Relaxed structures: Ta2MoAl8Ni

In Ta2MoAl8Ni, a fraction x of the Ta atoms was replaced by Ti. Every composition used one cell of 12 atoms with 2 of these sites, and the atoms and the lattice relaxed.

TaTiMoAl8Ni (P3m1), relaxed in PBEsol (VASP):
{"group": "P3m1", "cell": {"a": 5.127, "c": 7.829}, "sites": [["Al", "1a", 0, 0, 0.4991], ["Al", "1c", "2/3", "1/3", 0.5629], ["Al", "3d", 0.171, 0.3421, 0.7647], ["Al", "3d", 0.3386, 0.1693, 0.2348], ["Mo", "1b", "1/3", "2/3", 0.4338], ["Ni", "1a", 0, 0, 0.9991], ["Ta", "1c", "2/3", "1/3", 0.9333], ["Ti", "1b", "1/3", "2/3", 0.0734]]}

Ti2MoAl8Ni (P3m1), relaxed in PBEsol (VASP):
{"group": "P3m1", "cell": {"a": 5.138, "c": 7.817}, "sites": [["Al", "1a", 0, 0, 0.4993], ["Al", "1c", "2/3", "1/3", 0.5596], ["Al", "3d", 0.1709, 0.3417, 0.7655], ["Al", "3d", 0.3389, 0.1695, 0.2337], ["Mo", "1b", "1/3", "2/3", 0.4329], ["Ni", "1a", 0, 0, 0.9982], ["Ti", "1b", "1/3", "2/3", 0.078], ["Ti", "1c", "2/3", "1/3", 0.9343]]}
